Relaxed structures: HfZr4MoN6

In HfZr4MoN6, one Zr atom in 16 (site 1 of 4) was replaced by Ta, W or Pb. All runs used one cell of 48 atoms, in which the atoms and the lattice relaxed.

HfZr4MoN6 (P3m1), relaxed in HISS:
{"group": "P3m1", "cell": {"a": 3.11, "c": 16.321}, "sites": [["Hf", "1a", 0, 0, 0.5848], ["Mo", "1a", 0, 0, 0.9164], ["N", "1b", "1/3", "2/3", 0.1661], ["N", "1b", "1/3", "2/3", 0.3326], ["N", "1b", "1/3", "2/3", 0.5026], ["N", "1b", "1/3", "2/3", 0.666], ["N", "1b", "1/3", "2/3", 0.8407], ["N", "1b", "1/3", "2/3", 0.9919], ["Zr", "1a", 0, 0, 0.2489], ["Zr", "1c", "2/3", "1/3", 0.0838], ["Zr", "1c", "2/3", "1/3", 0.417], ["Zr", "1c", "2/3", "1/3", 0.7491]]}

HfZr4MoN6 (P3m1), relaxed in HSE06:
{"group": "P3m1", "cell": {"a": 3.113, "c": 16.362}, "sites": [["Hf", "1a", 0, 0, 0.4152], ["Mo", "1a", 0, 0, 0.0836], ["N", "1c", "2/3", "1/3", 0.0068], ["N", "1c", "2/3", "1/3", 0.1607], ["N", "1c", "2/3", "1/3", 0.3338], ["N", "1c", "2/3", "1/3", 0.4976], ["N", "1c", "2/3", "1/3", 0.6672], ["N", "1c", "2/3", "1/3", 0.8339], ["Zr", "1a", 0, 0, 0.7511], ["Zr", "1b", "1/3", "2/3", 0.2509], ["Zr", "1b", "1/3", "2/3", 0.583], ["Zr", "1b", "1/3", "2/3", 0.9162]]}

Ta substituting for Zr (site 1 of 4) in HfZr4MoN6 (P3m1), 1 in 16, relaxed in r2SCAN:
48
Lattice="3.1295 -5.4304 -0.029 -6.2589 0.0001 0.0007 0.0018 -0.0868 -16.4024" pbc="T T T"
N 0.005 -3.439 -16.384
Zr -1.553 -4.534 -15.112
Zr 1.561 -4.534 -15.112
Zr -3.126 -1.826 -15.103
Ta 0.004 -1.821 -15.019
N -3.125 -3.637 -13.725
N 0.004 -3.602 -13.726
N -4.713 -0.94 -13.725
N -1.538 -0.94 -13.725
Zr -3.125 -5.452 -12.361
Zr 0.004 -5.456 -12.376
Zr -4.683 -2.745 -12.342
Zr -1.568 -2.745 -12.343
N -3.125 -3.658 -10.971
N 0.004 -3.659 -10.972
N -4.688 -0.936 -10.96
N -1.563 -0.936 -10.96
Zr -1.56 -4.568 -9.595
Zr 1.567 -4.568 -9.595
Zr 0.004 -1.855 -9.585
Zr -3.126 -1.85 -9.58
N -3.126 -3.671 -8.191
N 0.004 -3.667 -8.19
N -4.695 -0.956 -8.178
N -1.557 -0.956 -8.178
Hf -1.567 -2.773 -6.829
Hf 1.574 -2.773 -6.829
Hf -3.126 -0.06 -6.821
Hf 0.004 -0.058 -6.817
N -3.125 -3.687 -5.494
N 0.004 -3.69 -5.499
N -4.683 -0.968 -5.489
N -1.568 -0.968 -5.49
Zr -1.56 -4.596 -4.121
Zr 1.567 -4.596 -4.123
Zr -3.126 -1.88 -4.089
Zr 0.004 -1.891 -4.127
N -3.128 -3.738 -2.699
N -4.811 -0.981 -2.682
N -1.439 -0.982 -2.684
N 0.003 -3.701 -2.644
Mo -3.122 -0.489 -1.58
Mo -3.129 -5.401 -1.37
Mo -1.47 -2.708 -1.392
Mo 1.482 -2.71 -1.392
N -3.129 -3.58 -0.102
N -4.795 -0.901 -0.066
N -1.462 -0.903 -0.069

Ta substituting for Zr (site 1 of 4) in HfZr4MoN6 (P3m1), 1 in 16, relaxed in PBEsol:
48
Lattice="3.1055 -5.3931 -0.0319 -6.2107 0.0001 0.0001 0.0001 -0.0964 -16.269" pbc="T T T"
N 0.003 -3.425 -16.261
Zr -1.543 -4.506 -14.997
Zr 1.549 -4.506 -14.997
Zr -3.102 -1.819 -14.98
Ta 0.003 -1.803 -14.906
N -3.102 -3.617 -13.626
N 0.003 -3.582 -13.628
N -4.675 -0.935 -13.624
N -1.53 -0.935 -13.624
Zr -3.102 -5.42 -12.264
Zr 0.003 -5.422 -12.281
Zr -4.65 -2.73 -12.247
Zr -1.555 -2.73 -12.247
N -3.102 -3.637 -10.884
N 0.003 -3.64 -10.885
N -4.651 -0.935 -10.872
N -1.554 -0.935 -10.872
Zr -1.549 -4.543 -9.521
Zr 1.555 -4.543 -9.521
Zr -3.102 -1.844 -9.506
Zr 0.003 -1.847 -9.509
N -3.102 -3.651 -8.13
N 0.003 -3.649 -8.13
N -4.658 -0.956 -8.116
N -1.547 -0.956 -8.116
Hf -1.553 -2.762 -6.775
Hf 1.559 -2.762 -6.775
Hf -3.102 -0.067 -6.766
Hf 0.003 -0.065 -6.761
N -3.102 -3.67 -5.443
N 0.003 -3.672 -5.447
N -4.651 -0.971 -5.436
N -1.554 -0.971 -5.436
Zr -1.549 -4.577 -4.089
Zr 1.555 -4.577 -4.089
Zr -3.102 -1.881 -4.06
Zr 0.003 -1.888 -4.086
N -3.102 -3.701 -2.663
N -4.752 -0.988 -2.655
N -1.452 -0.988 -2.655
N 0.003 -3.706 -2.607
Mo -3.103 -0.416 -1.534
Mo -3.103 -5.38 -1.368
Mo -1.468 -2.709 -1.382
Mo 1.473 -2.709 -1.382
N -3.103 -3.537 -0.117
N -4.74 -0.893 -0.08
N -1.465 -0.893 -0.08

Ta substituting for Zr (site 1 of 4) in HfZr4MoN6 (P3m1), 1 in 16, relaxed in HISS:
48
Lattice="3.1167 -5.3961 -0.0308 -6.2332 0.0001 0.0003 0.0009 -0.093 -16.246" pbc="T T T"
N 0.004 -3.418 -16.225
Zr -1.543 -4.509 -14.972
Zr 1.549 -4.508 -14.972
Zr -3.114 -1.824 -14.956
Ta 0.003 -1.818 -14.877
N -3.114 -3.621 -13.592
N 0.003 -3.587 -13.592
N -4.692 -0.938 -13.588
N -1.535 -0.938 -13.588
Zr -3.113 -5.422 -12.256
Zr 0.003 -5.426 -12.265
Zr -4.664 -2.732 -12.23
Zr -1.563 -2.732 -12.23
N -3.113 -3.642 -10.876
N 0.003 -3.641 -10.879
N -4.672 -0.934 -10.863
N -1.555 -0.934 -10.863
Zr -1.552 -4.544 -9.511
Zr 1.559 -4.544 -9.511
Zr -3.113 -1.842 -9.498
Zr 0.003 -1.848 -9.499
N -3.113 -3.653 -8.12
N 0.003 -3.649 -8.119
N -4.676 -0.957 -8.103
N -1.551 -0.957 -8.103
Hf -1.562 -2.761 -6.757
Hf 1.569 -2.761 -6.758
Hf -3.113 -0.066 -6.75
Hf 0.003 -0.062 -6.742
N -3.113 -3.669 -5.44
N 0.004 -3.675 -5.446
N -4.665 -0.969 -5.426
N -1.561 -0.969 -5.426
Zr -1.554 -4.57 -4.083
Zr 1.561 -4.57 -4.083
Zr 0.004 -1.888 -4.084
Zr -3.113 -1.867 -4.037
N -3.113 -3.69 -2.673
N 0.004 -3.707 -2.626
N -4.824 -0.95 -2.649
N -1.401 -0.951 -2.65
Mo -3.113 -0.498 -1.593
Mo -3.113 -5.36 -1.352
Mo -1.47 -2.695 -1.385
Mo 1.476 -2.694 -1.385
N -3.114 -3.553 -0.103
N -4.765 -0.898 -0.065
N -1.462 -0.899 -0.066

Ta substituting for Zr (site 1 of 4) in HfZr4MoN6 (P3m1), 1 in 16, relaxed in HSE06:
48
Lattice="3.1203 -5.4102 -0.032 -6.2403 0.0001 0.0003 0.0008 -0.0966 -16.2779" pbc="T T T"
N 0.004 -3.43 -16.26
Zr -1.547 -4.519 -15.003
Zr 1.553 -4.519 -15.003
Zr -3.117 -1.825 -14.994
Ta 0.003 -1.822 -14.903
N -3.117 -3.628 -13.623
N 0.003 -3.597 -13.623
N -4.695 -0.939 -13.619
N -1.539 -0.939 -13.619
Zr -3.117 -5.437 -12.279
Zr 0.003 -5.44 -12.29
Zr -4.669 -2.739 -12.254
Zr -1.565 -2.739 -12.254
N -3.117 -3.652 -10.897
N 0.003 -3.651 -10.899
N -4.676 -0.936 -10.883
N -1.558 -0.937 -10.883
Zr -1.555 -4.557 -9.531
Zr 1.561 -4.557 -9.531
Zr 0.003 -1.855 -9.519
Zr -3.117 -1.848 -9.516
N -3.117 -3.663 -8.138
N 0.003 -3.66 -8.138
N -4.681 -0.96 -8.123
N -1.552 -0.96 -8.123
Hf -1.564 -2.77 -6.773
Hf 1.57 -2.77 -6.774
Hf -3.117 -0.068 -6.764
Hf 0.003 -0.065 -6.759
N 0.004 -3.685 -5.453
N -3.117 -3.682 -5.447
N -4.67 -0.974 -5.437
N -1.563 -0.974 -5.438
Zr -1.557 -4.587 -4.09
Zr 1.564 -4.587 -4.09
Zr 0.004 -1.897 -4.091
Zr -3.117 -1.879 -4.046
N -3.117 -3.724 -2.68
N -4.815 -0.969 -2.656
N -1.417 -0.97 -2.657
N 0.004 -3.713 -2.622
Mo -3.115 -0.496 -1.58
Mo -3.117 -5.382 -1.352
Mo -1.464 -2.694 -1.384
Mo 1.471 -2.693 -1.385
N -3.118 -3.562 -0.104
N -4.777 -0.897 -0.07
N -1.458 -0.898 -0.071

W substituting for Zr (site 1 of 4) in HfZr4MoN6 (P3m1), 1 in 16, relaxed in r2SCAN:
48
Lattice="3.1239 -5.4172 -0.0255 -6.2479 0 0 0 -0.0774 -16.4205" pbc="T T T"
N -0.004 -3.386 -16.378
Zr -1.56 -4.518 -15.117
Zr 1.551 -4.518 -15.117
Zr -3.128 -1.818 -15.109
W -0.004 -1.808 -15.008
N -3.128 -3.62 -13.729
N -0.004 -3.584 -13.724
N -4.717 -0.93 -13.726
N -1.539 -0.93 -13.726
Zr -0.004 -5.434 -12.359
Zr -3.128 -5.429 -12.344
Zr -4.685 -2.727 -12.332
Zr -1.572 -2.727 -12.332
N -3.128 -3.638 -10.968
N -0.004 -3.645 -10.964
N -4.684 -0.923 -10.956
N -1.573 -0.923 -10.956
Zr -1.566 -4.547 -9.597
Zr 1.557 -4.547 -9.597
Zr -3.128 -1.837 -9.584
Zr -0.004 -1.839 -9.587
N -3.128 -3.651 -8.185
N -0.004 -3.646 -8.185
N -4.696 -0.944 -8.172
N -1.561 -0.944 -8.172
Hf -1.572 -2.754 -6.815
Hf 1.564 -2.754 -6.815
Hf -3.128 -0.049 -6.815
Hf -0.004 -0.045 -6.806
N -3.128 -3.666 -5.485
N -0.004 -3.669 -5.489
N -4.684 -0.955 -5.481
N -1.573 -0.955 -5.481
Zr -1.564 -4.574 -4.115
Zr 1.555 -4.574 -4.115
Zr -3.128 -1.862 -4.082
Zr -0.004 -1.872 -4.119
N -3.128 -3.715 -2.683
N -4.81 -0.97 -2.671
N -1.447 -0.97 -2.671
N -0.004 -3.68 -2.629
Mo -3.128 -0.473 -1.576
Mo -3.128 -5.384 -1.363
Mo -1.494 -2.702 -1.384
Mo 1.485 -2.702 -1.384
N -3.128 -3.571 -0.082
N -4.815 -0.922 -0.046
N -1.441 -0.922 -0.046

W substituting for Zr (site 1 of 4) in HfZr4MoN6 (P3m1), 1 in 16, relaxed in PBEsol:
48
Lattice="3.1003 -5.3812 -0.0279 -6.2006 0 0 0 -0.0846 -16.2859" pbc="T T T"
N -0.004 -3.367 -16.248
Zr -1.549 -4.492 -15
Zr 1.54 -4.492 -15
Zr -3.105 -1.813 -14.986
W -0.004 -1.793 -14.888
N -3.105 -3.602 -13.628
N -0.004 -3.562 -13.628
N -4.681 -0.928 -13.629
N -1.528 -0.928 -13.629
Zr -0.004 -5.401 -12.265
Zr -3.105 -5.397 -12.249
Zr -4.651 -2.713 -12.237
Zr -1.558 -2.713 -12.237
N -3.105 -3.618 -10.878
N -0.004 -3.625 -10.878
N -4.648 -0.921 -10.868
N -1.562 -0.921 -10.868
Zr -1.554 -4.522 -9.52
Zr 1.545 -4.522 -9.52
Zr -3.105 -1.83 -9.507
Zr -0.004 -1.831 -9.509
N -3.105 -3.63 -8.123
N -0.004 -3.627 -8.123
N -4.659 -0.942 -8.109
N -1.551 -0.942 -8.109
Hf -1.559 -2.742 -6.762
Hf 1.55 -2.742 -6.762
Hf -3.105 -0.054 -6.76
Hf -0.004 -0.05 -6.752
N -3.105 -3.648 -5.432
N -0.004 -3.649 -5.435
N -4.651 -0.955 -5.426
N -1.559 -0.955 -5.426
Zr -1.553 -4.551 -4.079
Zr 1.544 -4.551 -4.079
Zr -3.105 -1.859 -4.052
Zr -0.004 -1.866 -4.077
N -3.105 -3.68 -2.647
N -0.004 -3.68 -2.589
N -4.752 -0.972 -2.64
N -1.458 -0.972 -2.64
Mo -3.105 -0.405 -1.529
Mo -3.105 -5.361 -1.359
Mo -1.489 -2.696 -1.375
Mo 1.48 -2.696 -1.375
N -3.105 -3.538 -0.095
N -4.769 -0.921 -0.055
N -1.441 -0.921 -0.055

W substituting for Zr (site 1 of 4) in HfZr4MoN6 (P3m1), 1 in 16, relaxed in HISS:
48
Lattice="3.1112 -5.3823 -0.0277 -6.2225 0 0 0 -0.0843 -16.2632" pbc="T T T"
N -0.004 -3.366 -16.22
Zr -1.554 -4.493 -14.978
Zr 1.545 -4.493 -14.978
Zr -3.116 -1.815 -14.961
W -0.004 -1.801 -14.862
N -3.116 -3.603 -13.593
N -0.004 -3.574 -13.586
N -4.69 -0.927 -13.582
N -1.541 -0.927 -13.582
Zr -3.116 -5.401 -12.233
Zr -0.004 -5.405 -12.248
Zr -4.667 -2.715 -12.214
Zr -1.564 -2.715 -12.214
N -3.116 -3.622 -10.876
N -0.004 -3.629 -10.869
N -4.665 -0.922 -10.858
N -1.567 -0.922 -10.858
Zr -1.561 -4.524 -9.515
Zr 1.552 -4.524 -9.515
Zr -3.116 -1.833 -9.504
Zr -0.004 -1.833 -9.505
N -3.116 -3.634 -8.113
N -0.004 -3.629 -8.112
N -4.676 -0.946 -8.097
N -1.556 -0.946 -8.097
Hf -1.566 -2.744 -6.743
Hf 1.558 -2.744 -6.743
Hf -3.116 -0.055 -6.742
Hf -0.004 -0.051 -6.729
N -0.004 -3.654 -5.434
N -3.116 -3.647 -5.43
N -4.664 -0.957 -5.417
N -1.568 -0.957 -5.417
Zr -1.56 -4.548 -4.078
Zr 1.551 -4.548 -4.078
Zr -0.004 -1.869 -4.078
Zr -3.116 -1.852 -4.034
N -3.116 -3.67 -2.662
N -0.004 -3.686 -2.613
N -4.818 -0.941 -2.641
N -1.413 -0.941 -2.641
Mo -3.116 -0.485 -1.582
Mo -1.49 -2.687 -1.376
Mo 1.481 -2.687 -1.376
Mo -3.116 -5.337 -1.347
N -3.116 -3.538 -0.09
N -4.789 -0.909 -0.045
N -1.443 -0.909 -0.045

W substituting for Zr (site 1 of 4) in HfZr4MoN6 (P3m1), 1 in 16, relaxed in HSE06:
48
Lattice="3.115 -5.3953 -0.0287 -6.23 0 0 0 -0.0873 -16.2956" pbc="T T T"
N -0.004 -3.372 -16.253
Zr -1.557 -4.501 -15.007
Zr 1.548 -4.501 -15.007
Zr -3.119 -1.816 -14.997
W -0.004 -1.802 -14.891
N -3.119 -3.609 -13.624
N -0.004 -3.579 -13.618
N -4.698 -0.928 -13.617
N -1.541 -0.928 -13.617
Zr -3.119 -5.412 -12.256
Zr -0.004 -5.417 -12.273
Zr -4.672 -2.72 -12.241
Zr -1.566 -2.72 -12.241
N -3.119 -3.63 -10.896
N -0.004 -3.637 -10.889
N -4.67 -0.924 -10.879
N -1.569 -0.924 -10.879
Zr -1.562 -4.535 -9.535
Zr 1.553 -4.535 -9.535
Zr -3.119 -1.838 -9.523
Zr -0.004 -1.838 -9.524
N -3.119 -3.644 -8.132
N -0.004 -3.639 -8.132
N -4.682 -0.949 -8.117
N -1.557 -0.949 -8.117
Hf -1.568 -2.753 -6.758
Hf 1.56 -2.753 -6.758
Hf -3.119 -0.058 -6.757
Hf -0.004 -0.054 -6.747
N -3.119 -3.66 -5.438
N -0.004 -3.665 -5.442
N -4.67 -0.962 -5.428
N -1.569 -0.962 -5.428
Zr -1.563 -4.565 -4.085
Zr 1.554 -4.565 -4.085
Zr -0.004 -1.877 -4.084
Zr -3.119 -1.864 -4.042
N -3.119 -3.701 -2.665
N -0.004 -3.694 -2.607
N -4.812 -0.959 -2.645
N -1.426 -0.959 -2.645
Mo -3.119 -0.473 -1.578
Mo -1.486 -2.688 -1.377
Mo 1.477 -2.688 -1.377
Mo -3.119 -5.364 -1.344
N -3.119 -3.546 -0.088
N -4.797 -0.914 -0.049
N -1.442 -0.914 -0.049

Pb substituting for Zr (site 1 of 4) in HfZr4MoN6 (P3m1), 1 in 16, relaxed in r2SCAN:
{"group": "P3m1", "cell": {"a": 6.263, "c": 16.647}, "sites": [["Hf", "1c", "2/3", "1/3", 0.4161], ["Hf", "3d", 0.1665, 0.3331, 0.4149], ["Mo", "1c", "2/3", "1/3", 0.0928], ["Mo", "3d", 0.1678, 0.3356, 0.0854], ["N", "1b", "1/3", "2/3", 0.0093], ["N", "1b", "1/3", "2/3", 0.1618], ["N", "1b", "1/3", "2/3", 0.335], ["N", "1b", "1/3", "2/3", 0.4967], ["N", "1b", "1/3", "2/3", 0.664], ["N", "1b", "1/3", "2/3", 0.8333], ["N", "3d", 0.3286, 0.1643, 0.164], ["N", "3d", 0.3309, 0.1655, 0.6634], ["N", "3d", 0.3337, 0.1668, 0.3349], ["N", "3d", 0.3339, 0.1669, 0.4961], ["N", "3d", 0.3536, 0.1768, 0.827], ["N", "3d", 0.3653, 0.1826, 0.0151], ["Pb", "1a", 0, 0, 0.9176], ["Zr", "1a", 0, 0, 0.2529], ["Zr", "1a", 0, 0, 0.5817], ["Zr", "1c", "2/3", "1/3", 0.7439], ["Zr", "3d", 0.0005, 0.5002, 0.2532], ["Zr", "3d", 0.0008, 0.5004, 0.5817], ["Zr", "3d", 0.166, 0.332, 0.7476], ["Zr", "3d", 0.5029, 0.0057, 0.915]]}

Pb substituting for Zr (site 1 of 4) in HfZr4MoN6 (P3m1), 1 in 16, relaxed in PBEsol:
{"group": "P3m1", "cell": {"a": 6.225, "c": 16.483}, "sites": [["Hf", "1c", "2/3", "1/3", 0.4159], ["Hf", "3d", 0.1666, 0.3332, 0.4147], ["Mo", "1c", "2/3", "1/3", 0.0936], ["Mo", "3d", 0.1677, 0.3354, 0.0849], ["N", "1b", "1/3", "2/3", 0.0089], ["N", "1b", "1/3", "2/3", 0.1619], ["N", "1b", "1/3", "2/3", 0.3342], ["N", "1b", "1/3", "2/3", 0.4971], ["N", "1b", "1/3", "2/3", 0.6642], ["N", "1b", "1/3", "2/3", 0.834], ["N", "3d", 0.3278, 0.1639, 0.1641], ["N", "3d", 0.3307, 0.1653, 0.6636], ["N", "3d", 0.3337, 0.1668, 0.4965], ["N", "3d", 0.3337, 0.1669, 0.3341], ["N", "3d", 0.3532, 0.1766, 0.8278], ["N", "3d", 0.3658, 0.1829, 0.015], ["Pb", "1a", 0, 0, 0.9182], ["Zr", "1a", 0, 0, 0.2522], ["Zr", "1a", 0, 0, 0.5818], ["Zr", "1c", "2/3", "1/3", 0.7439], ["Zr", "3d", 0.0006, 0.5003, 0.5817], ["Zr", "3d", 0.0006, 0.5003, 0.2524], ["Zr", "3d", 0.1664, 0.3329, 0.7479], ["Zr", "3d", 0.5024, 0.0049, 0.9153]]}

Pb substituting for Zr (site 1 of 4) in HfZr4MoN6 (P3m1), 1 in 16, relaxed in HISS:
{"group": "P3m1", "cell": {"a": 6.229, "c": 16.494}, "sites": [["Hf", "1c", "2/3", "1/3", 0.416], ["Hf", "3d", 0.1665, 0.3331, 0.4148], ["Mo", "1c", "2/3", "1/3", 0.0924], ["Mo", "3d", 0.1675, 0.335, 0.0855], ["N", "1b", "1/3", "2/3", 0.0097], ["N", "1b", "1/3", "2/3", 0.1601], ["N", "1b", "1/3", "2/3", 0.3347], ["N", "1b", "1/3", "2/3", 0.4969], ["N", "1b", "1/3", "2/3", 0.6645], ["N", "1b", "1/3", "2/3", 0.8332], ["N", "3d", 0.3289, 0.1645, 0.1629], ["N", "3d", 0.3311, 0.1656, 0.6638], ["N", "3d", 0.3336, 0.1668, 0.4964], ["N", "3d", 0.3339, 0.167, 0.3347], ["N", "3d", 0.3537, 0.1768, 0.8268], ["N", "3d", 0.366, 0.183, 0.0157], ["Pb", "1a", 0, 0, 0.9172], ["Zr", "1a", 0, 0, 0.2529], ["Zr", "1a", 0, 0, 0.5821], ["Zr", "1c", "2/3", "1/3", 0.7442], ["Zr", "3d", 0.0004, 0.5002, 0.253], ["Zr", "3d", 0.0007, 0.5004, 0.5821], ["Zr", "3d", 0.1658, 0.3317, 0.748], ["Zr", "3d", 0.5032, 0.0063, 0.9152]]}

Pb substituting for Zr (site 1 of 4) in HfZr4MoN6 (P3m1), 1 in 16, relaxed in HSE06:
{"group": "P3m1", "cell": {"a": 6.238, "c": 16.54}, "sites": [["Hf", "1c", "2/3", "1/3", 0.4163], ["Hf", "3d", 0.1665, 0.3331, 0.415], ["Mo", "1c", "2/3", "1/3", 0.0929], ["Mo", "3d", 0.1678, 0.3356, 0.0854], ["N", "1b", "1/3", "2/3", 0.0097], ["N", "1b", "1/3", "2/3", 0.1601], ["N", "1b", "1/3", "2/3", 0.3346], ["N", "1b", "1/3", "2/3", 0.4971], ["N", "1b", "1/3", "2/3", 0.6643], ["N", "1b", "1/3", "2/3", 0.8331], ["N", "3d", 0.328, 0.164, 0.1628], ["N", "3d", 0.3308, 0.1654, 0.6638], ["N", "3d", 0.3337, 0.1668, 0.4965], ["N", "3d", 0.3339, 0.1669, 0.3346], ["N", "3d", 0.3536, 0.1768, 0.8269], ["N", "3d", 0.366, 0.183, 0.0155], ["Pb", "1a", 0, 0, 0.9174], ["Zr", "1a", 0, 0, 0.253], ["Zr", "1a", 0, 0, 0.5821], ["Zr", "1c", "2/3", "1/3", 0.7439], ["Zr", "3d", 0.0004, 0.5002, 0.2532], ["Zr", "3d", 0.0007, 0.5004, 0.5822], ["Zr", "3d", 0.166, 0.3319, 0.7479], ["Zr", "3d", 0.503, 0.0059, 0.9146]]}
